Relaxed structures: Sr2Ca2Bi2S

In Sr2Ca2Bi2S, every Bi atom was replaced by P, As or Sb. Each began in the structure of Sr2Ca2Bi2S, and the atoms and the lattice relaxed within its symmetry.

Sr2Ca2Bi2S (I4/mmm), relaxed in LDA (VASP):
{"group": "I4/mmm", "cell": {"a": 5.113, "c": 17.043}, "sites": [["Bi", "4e", 0, 0, 0.3688], ["Ca", "4c", 0, 0.5, 0], ["S", "2a", 0, 0, 0], ["Sr", "4e", 0, 0, 0.1733]]}

Sr2Ca2Bi2S (I4/mmm), relaxed in r2SCAN-L (VASP):
{"group": "I4/mmm", "cell": {"a": 5.213, "c": 17.38}, "sites": [["Bi", "4e", 0, 0, 0.3685], ["Ca", "4c", 0, 0.5, 0], ["S", "2a", 0, 0, 0], ["Sr", "4e", 0, 0, 0.1737]]}

Sr2Ca2Bi2S (I4/mmm), relaxed in rev-vdW-DF2 (CP2K):
{"group": "I4/mmm", "cell": {"a": 5.218, "c": 17.473}, "sites": [["Bi", "4e", 0, 0, 0.3684], ["Ca", "4c", 0, 0.5, 0], ["S", "2a", 0, 0, 0], ["Sr", "4e", 0, 0, 0.1734]]}

Sr2Ca2P2S (I4/mmm), unstable to distortion according to a learned potential, relaxed in PBEsol (GPAW):
{"group": "I4/mmm", "cell": {"a": 5.013, "c": 15.817}, "sites": [["Ca", "4c", 0, 0.5, 0], ["P", "4e", 0, 0, 0.3726], ["S", "2a", 0, 0, 0], ["Sr", "4e", 0, 0, 0.1838]]}

Sr2Ca2P2S (I4/mmm), unstable to distortion according to a learned potential, relaxed in r2SCAN (our DFT code):
{"group": "I4/mmm", "cell": {"a": 5.05, "c": 15.997}, "sites": [["Ca", "4c", 0, 0.5, 0], ["P", "4e", 0, 0, 0.3716], ["S", "2a", 0, 0, 0], ["Sr", "4e", 0, 0, 0.1836]]}

Sr2Ca2P2S (I4/mmm), unstable to distortion according to a learned potential, relaxed in LDA (VASP):
{"group": "I4/mmm", "cell": {"a": 4.947, "c": 15.655}, "sites": [["Ca", "4c", 0, 0.5, 0], ["P", "4e", 0, 0, 0.373], ["S", "2a", 0, 0, 0], ["Sr", "4e", 0, 0, 0.1835]]}

Sr2Ca2P2S (I4/mmm), unstable to distortion according to a learned potential, relaxed in r2SCAN-L (VASP):
{"group": "I4/mmm", "cell": {"a": 5.034, "c": 15.91}, "sites": [["Ca", "4c", 0, 0.5, 0], ["P", "4e", 0, 0, 0.3721], ["S", "2a", 0, 0, 0], ["Sr", "4e", 0, 0, 0.184]]}

Sr2Ca2As2S (I4/mmm), unstable to distortion according to a learned potential, relaxed in PBEsol (GPAW):
{"group": "I4/mmm", "cell": {"a": 5.049, "c": 16.154}, "sites": [["As", "4e", 0, 0, 0.3718], ["Ca", "4c", 0, 0.5, 0], ["S", "2a", 0, 0, 0], ["Sr", "4e", 0, 0, 0.1813]]}

Sr2Ca2As2S (I4/mmm), unstable to distortion according to a learned potential, relaxed in r2SCAN (our DFT code):
{"group": "I4/mmm", "cell": {"a": 5.086, "c": 16.321}, "sites": [["As", "4e", 0, 0, 0.371], ["Ca", "4c", 0, 0.5, 0], ["S", "2a", 0, 0, 0], ["Sr", "4e", 0, 0, 0.1813]]}

Sr2Ca2As2S (I4/mmm), unstable to distortion according to a learned potential, relaxed in LDA (VASP):
{"group": "I4/mmm", "cell": {"a": 4.981, "c": 15.97}, "sites": [["As", "4e", 0, 0, 0.3721], ["Ca", "4c", 0, 0.5, 0], ["S", "2a", 0, 0, 0], ["Sr", "4e", 0, 0, 0.1811]]}

Sr2Ca2As2S (I4/mmm), unstable to distortion according to a learned potential, relaxed in r2SCAN-L (VASP):
{"group": "I4/mmm", "cell": {"a": 5.072, "c": 16.256}, "sites": [["As", "4e", 0, 0, 0.3713], ["Ca", "4c", 0, 0.5, 0], ["S", "2a", 0, 0, 0], ["Sr", "4e", 0, 0, 0.1814]]}

Sr2Ca2Sb2S (I4/mmm), relaxed in r2SCAN-L (VASP):
{"group": "I4/mmm", "cell": {"a": 5.165, "c": 17.102}, "sites": [["Ca", "4c", 0, 0.5, 0], ["S", "2a", 0, 0, 0], ["Sb", "4e", 0, 0, 0.3693], ["Sr", "4e", 0, 0, 0.1754]]}

Sr2Ca2Sb2S (I4/mmm), relaxed in rev-vdW-DF2 (CP2K):
{"group": "I4/mmm", "cell": {"a": 5.168, "c": 17.165}, "sites": [["Ca", "4c", 0, 0.5, 0], ["S", "2a", 0, 0, 0], ["Sb", "4e", 0, 0, 0.3694], ["Sr", "4e", 0, 0, 0.1752]]}

Sr2Ca2Sb2S (I4/mmm), held on the lattice of Sr2Ca2Bi2S, relaxed in HSE06 (our DFT code):
{"group": "I4/mmm", "cell": {"a": 5.228, "c": 17.418}, "sites": [["Ca", "4c", 0, 0.5, 0], ["S", "2a", 0, 0, 0], ["Sb", "4e", 0, 0, 0.369], ["Sr", "4e", 0, 0, 0.1748]]}

Sr2Ca2Sb2S (I4/mmm), held on the lattice of Sr2Ca2Bi2S, relaxed in PBEsol (GPAW):
{"group": "I4/mmm", "cell": {"a": 5.179, "c": 17.235}, "sites": [["Ca", "4c", 0, 0.5, 0], ["S", "2a", 0, 0, 0], ["Sb", "4e", 0, 0, 0.3695], ["Sr", "4e", 0, 0, 0.1747]]}

Sr2Ca2Sb2S (I4/mmm), held on the lattice of Sr2Ca2Bi2S, relaxed in r2SCAN (our DFT code):
{"group": "I4/mmm", "cell": {"a": 5.226, "c": 17.428}, "sites": [["Ca", "4c", 0, 0.5, 0], ["S", "2a", 0, 0, 0], ["Sb", "4e", 0, 0, 0.369], ["Sr", "4e", 0, 0, 0.1747]]}

Sr2Ca2Sb2S (I4/mmm), held on the lattice of Sr2Ca2Bi2S, relaxed in LDA (VASP):
{"group": "I4/mmm", "cell": {"a": 5.113, "c": 17.043}, "sites": [["Ca", "4c", 0, 0.5, 0], ["S", "2a", 0, 0, 0], ["Sb", "4e", 0, 0, 0.3697], ["Sr", "4e", 0, 0, 0.1744]]}

Sr2Ca2Sb2S (I4/mmm), held on the lattice of Sr2Ca2Bi2S, relaxed in r2SCAN-L (VASP):
{"group": "I4/mmm", "cell": {"a": 5.213, "c": 17.38}, "sites": [["Ca", "4c", 0, 0.5, 0], ["S", "2a", 0, 0, 0], ["Sb", "4e", 0, 0, 0.3692], ["Sr", "4e", 0, 0, 0.1749]]}
